Relaxed structures: BaSn

The crystal structure of BaSn was changed from P63/mmc to NiAs type, P4/mmm, C2/m or CuPt type. The composition was held, and the atoms and the lattice relaxed within each structure's symmetry.

BaSn (P63/mmc), relaxed in r2SCAN (VASP):
{"group": "P6_3/mmc", "cell": {"a": 5.761, "c": 6.053}, "sites": [["Ba", "2c", "1/3", "2/3", 0.25], ["Sn", "2a", 0, 0, 0]]}

BaSn (P63/mmc), relaxed in PBEsol (Quantum ESPRESSO):
{"group": "P6_3/mmc", "cell": {"a": 5.671, "c": 5.974}, "sites": [["Ba", "2c", "1/3", "2/3", 0.25], ["Sn", "2a", 0, 0, 0]]}

BaSn (P63/mmc), relaxed in mBEEF (VASP):
{"group": "P6_3/mmc", "cell": {"a": 5.764, "c": 6.018}, "sites": [["Ba", "2c", "1/3", "2/3", 0.25], ["Sn", "2a", 0, 0, 0]]}

BaSn (P4/mmm), unstable to distortion according to a learned potential, relaxed in r2SCAN (VASP):
{"group": "P4/mmm", "cell": {"a": 3.809, "c": 5.033}, "sites": [["Ba", "1a", 0, 0, 0], ["Sn", "1d", 0.5, 0.5, 0.5]]}

BaSn (P4/mmm), unstable to distortion according to a learned potential, relaxed in PBEsol (Quantum ESPRESSO):
{"group": "P4/mmm", "cell": {"a": 3.724, "c": 4.975}, "sites": [["Ba", "1a", 0, 0, 0], ["Sn", "1d", 0.5, 0.5, 0.5]]}

BaSn (P4/mmm), unstable to distortion according to a learned potential, relaxed in mBEEF (VASP):
{"group": "P4/mmm", "cell": {"a": 3.784, "c": 5.059}, "sites": [["Ba", "1a", 0, 0, 0], ["Sn", "1d", 0.5, 0.5, 0.5]]}

BaSn (Cmcm), relaxed in r2SCAN (VASP):
{"group": "Cmcm", "cell": {"a": 5.366, "b": 12.634, "c": 4.709}, "sites": [["Ba", "4c", 0, 0.1346, 0.25], ["Sn", "4c", 0, 0.4274, 0.25]]}

BaSn (Cmcm), relaxed in mBEEF (VASP):
{"group": "Cmcm", "cell": {"a": 5.36, "b": 12.649, "c": 4.713}, "sites": [["Ba", "4c", 0, 0.1335, 0.25], ["Sn", "4c", 0, 0.4282, 0.25]]}

BaSn (R-3m), unstable to distortion according to a learned potential, relaxed in r2SCAN (VASP):
{"group": "R-3m", "cell": {"a": 4.285, "c": 15.828}, "sites": [["Ba", "3a", 0, 0, 0], ["Sn", "3b", 0, 0, 0.5]]}

BaSn (R-3m), unstable to distortion according to a learned potential, relaxed in PBEsol (Quantum ESPRESSO):
{"group": "R-3m", "cell": {"a": 4.128, "c": 15.827}, "sites": [["Ba", "3a", 0, 0, 0], ["Sn", "3b", 0, 0, 0.5]]}

BaSn (R-3m), unstable to distortion according to a learned potential, relaxed in mBEEF (VASP):
{"group": "R-3m", "cell": {"a": 4.285, "c": 15.865}, "sites": [["Ba", "3a", 0, 0, 0], ["Sn", "3b", 0, 0, 0.5]]}
